Relaxed structures: PtNi3Ge2Si2

A uniaxial stress strained PtNi3Ge2Si2 along [010]. Positive strain is tensile. Indices refer to the conventional cell of the ordered crystal (Pm). The atoms and the rest of the lattice relaxed, so that the only stress is the imposed one.

PtNi3Ge2Si2 (Pm), relaxed in PBEsol:
{"group": "Pm", "cell": {"a": 5.321, "b": 3.442, "c": 11.591, "beta": 90.14}, "sites": [["Ge", "1a", 0.667, 0, 0.9611], ["Ge", "1a", 0.697, 0, 0.4642], ["Ge", "1b", 0.3061, 0.5, 0.5522], ["Ge", "1b", 0.8213, 0.5, 0.1997], ["Ni", "1a", 0.0059, 0, 0.6041], ["Ni", "1a", 0.0161, 0, 0.094], ["Ni", "1a", 0.4909, 0, 0.1526], ["Ni", "1a", 0.5173, 0, 0.6597], ["Ni", "1b", 0.4958, 0.5, 0.8389], ["Ni", "1b", 0.9967, 0.5, 0.4038], ["Pt", "1b", 0.0074, 0.5, 0.9026], ["Pt", "1b", 0.4828, 0.5, 0.3404], ["Si", "1a", 0.1688, 0, 0.2875], ["Si", "1a", 0.1959, 0, 0.7854], ["Si", "1b", 0.3187, 0.5, 0.0484], ["Si", "1b", 0.8124, 0.5, 0.7053]]}

PtNi3Ge2Si2 (Pm), relaxed in r2SCAN:
{"group": "Pm", "cell": {"a": 5.331, "b": 3.447, "c": 11.69, "beta": 90.14}, "sites": [["Ge", "1a", 0.6684, 0, 0.9622], ["Ge", "1a", 0.6981, 0, 0.4651], ["Ge", "1b", 0.3042, 0.5, 0.551], ["Ge", "1b", 0.8217, 0.5, 0.2013], ["Ni", "1a", 0.0036, 0, 0.6058], ["Ni", "1a", 0.0147, 0, 0.0951], ["Ni", "1a", 0.4891, 0, 0.1513], ["Ni", "1a", 0.5143, 0, 0.6589], ["Ni", "1b", 0.4975, 0.5, 0.8399], ["Ni", "1b", 0.998, 0.5, 0.4021], ["Pt", "1b", 0.0092, 0.5, 0.9016], ["Pt", "1b", 0.4847, 0.5, 0.3414], ["Si", "1a", 0.1709, 0, 0.2863], ["Si", "1a", 0.1956, 0, 0.7848], ["Si", "1b", 0.3189, 0.5, 0.0467], ["Si", "1b", 0.8109, 0.5, 0.7064]]}

PtNi3Ge2Si2 (Pm), -1% uniaxial strain along [010], relaxed in PBEsol:
{"group": "Pm", "cell": {"a": 5.341, "b": 3.408, "c": 11.638, "beta": 90.15}, "sites": [["Ge", "1a", 0.6671, 0, 0.962], ["Ge", "1a", 0.6973, 0, 0.4651], ["Ge", "1b", 0.3064, 0.5, 0.5511], ["Ge", "1b", 0.8206, 0.5, 0.2005], ["Ni", "1a", 0.0057, 0, 0.6041], ["Ni", "1a", 0.0161, 0, 0.0939], ["Ni", "1a", 0.4903, 0, 0.1527], ["Ni", "1a", 0.5174, 0, 0.6597], ["Ni", "1b", 0.4958, 0.5, 0.8389], ["Ni", "1b", 0.9971, 0.5, 0.4039], ["Pt", "1b", 0.0077, 0.5, 0.9025], ["Pt", "1b", 0.4829, 0.5, 0.3404], ["Si", "1a", 0.1686, 0, 0.2867], ["Si", "1a", 0.1963, 0, 0.7845], ["Si", "1b", 0.3183, 0.5, 0.0476], ["Si", "1b", 0.8125, 0.5, 0.7063]]}

PtNi3Ge2Si2 (Pm), -0.5% uniaxial strain along [010], relaxed in PBEsol:
{"group": "Pm", "cell": {"a": 5.331, "b": 3.425, "c": 11.615, "beta": 90.15}, "sites": [["Ge", "1a", 0.6671, 0, 0.9616], ["Ge", "1a", 0.6972, 0, 0.4647], ["Ge", "1b", 0.3062, 0.5, 0.5516], ["Ge", "1b", 0.8209, 0.5, 0.2001], ["Ni", "1a", 0.0058, 0, 0.6041], ["Ni", "1a", 0.0161, 0, 0.094], ["Ni", "1a", 0.4906, 0, 0.1527], ["Ni", "1a", 0.5173, 0, 0.6597], ["Ni", "1b", 0.4958, 0.5, 0.8389], ["Ni", "1b", 0.9969, 0.5, 0.4039], ["Pt", "1b", 0.0075, 0.5, 0.9026], ["Pt", "1b", 0.4828, 0.5, 0.3404], ["Si", "1a", 0.1687, 0, 0.2871], ["Si", "1a", 0.1961, 0, 0.7849], ["Si", "1b", 0.3185, 0.5, 0.048], ["Si", "1b", 0.8125, 0.5, 0.7058]]}

PtNi3Ge2Si2 (Pm), +0.5% uniaxial strain along [010], relaxed in PBEsol:
{"group": "Pm", "cell": {"a": 5.311, "b": 3.46, "c": 11.566, "beta": 90.14}, "sites": [["Ge", "1a", 0.667, 0, 0.9607], ["Ge", "1a", 0.6969, 0, 0.4637], ["Ge", "1b", 0.306, 0.5, 0.5527], ["Ge", "1b", 0.8216, 0.5, 0.1993], ["Ni", "1a", 0.006, 0, 0.6041], ["Ni", "1a", 0.0162, 0, 0.0941], ["Ni", "1a", 0.4912, 0, 0.1526], ["Ni", "1a", 0.5173, 0, 0.6597], ["Ni", "1b", 0.4958, 0.5, 0.8389], ["Ni", "1b", 0.9964, 0.5, 0.4038], ["Pt", "1b", 0.0072, 0.5, 0.9026], ["Pt", "1b", 0.4827, 0.5, 0.3404], ["Si", "1a", 0.1688, 0, 0.2879], ["Si", "1a", 0.1957, 0, 0.7859], ["Si", "1b", 0.3189, 0.5, 0.0488], ["Si", "1b", 0.8123, 0.5, 0.7047]]}

PtNi3Ge2Si2 (Pm), +1% uniaxial strain along [010], relaxed in PBEsol:
{"group": "Pm", "cell": {"a": 5.301, "b": 3.477, "c": 11.54, "beta": 90.14}, "sites": [["Ge", "1a", 0.667, 0, 0.9602], ["Ge", "1a", 0.6968, 0, 0.4632], ["Ge", "1b", 0.3059, 0.5, 0.5532], ["Ge", "1b", 0.8219, 0.5, 0.1989], ["Ni", "1a", 0.0061, 0, 0.604], ["Ni", "1a", 0.0162, 0, 0.0941], ["Ni", "1a", 0.4915, 0, 0.1526], ["Ni", "1a", 0.5173, 0, 0.6597], ["Ni", "1b", 0.4957, 0.5, 0.8389], ["Ni", "1b", 0.9962, 0.5, 0.4039], ["Pt", "1b", 0.007, 0.5, 0.9027], ["Pt", "1b", 0.4826, 0.5, 0.3404], ["Si", "1a", 0.1689, 0, 0.2883], ["Si", "1a", 0.1955, 0, 0.7863], ["Si", "1b", 0.3192, 0.5, 0.0493], ["Si", "1b", 0.8123, 0.5, 0.7042]]}

PtNi3Ge2Si2 (Pm), +1% uniaxial strain along [010], relaxed in r2SCAN:
{"group": "Pm", "cell": {"a": 5.313, "b": 3.482, "c": 11.642, "beta": 90.14}, "sites": [["Ge", "1a", 0.6685, 0, 0.9614], ["Ge", "1a", 0.698, 0, 0.4641], ["Ge", "1b", 0.3038, 0.5, 0.552], ["Ge", "1b", 0.8222, 0.5, 0.2005], ["Ni", "1a", 0.0038, 0, 0.6058], ["Ni", "1a", 0.0146, 0, 0.0953], ["Ni", "1a", 0.4896, 0, 0.1513], ["Ni", "1a", 0.5142, 0, 0.6589], ["Ni", "1b", 0.4976, 0.5, 0.84], ["Ni", "1b", 0.9976, 0.5, 0.4021], ["Pt", "1b", 0.009, 0.5, 0.9016], ["Pt", "1b", 0.4846, 0.5, 0.3414], ["Si", "1a", 0.1711, 0, 0.2871], ["Si", "1a", 0.1954, 0, 0.7857], ["Si", "1b", 0.3192, 0.5, 0.0475], ["Si", "1b", 0.8107, 0.5, 0.7054]]}

PtNi3Ge2Si2 (Pm), +1% uniaxial strain along [010], other dimensions held, relaxed in PBEsol:
{"group": "Pm", "cell": {"a": 5.321, "b": 3.477, "c": 11.591, "beta": 90.14}, "sites": [["Ge", "1a", 0.6677, 0, 0.9605], ["Ge", "1a", 0.6973, 0, 0.4635], ["Ge", "1b", 0.3053, 0.5, 0.5528], ["Ge", "1b", 0.8214, 0.5, 0.1992], ["Ni", "1a", 0.0054, 0, 0.6044], ["Ni", "1a", 0.016, 0, 0.0943], ["Ni", "1a", 0.4909, 0, 0.1523], ["Ni", "1a", 0.5167, 0, 0.6596], ["Ni", "1b", 0.4961, 0.5, 0.8391], ["Ni", "1b", 0.9967, 0.5, 0.4035], ["Pt", "1b", 0.0076, 0.5, 0.9025], ["Pt", "1b", 0.483, 0.5, 0.3405], ["Si", "1a", 0.1698, 0, 0.288], ["Si", "1a", 0.1959, 0, 0.7862], ["Si", "1b", 0.3185, 0.5, 0.049], ["Si", "1b", 0.8117, 0.5, 0.7046]]}
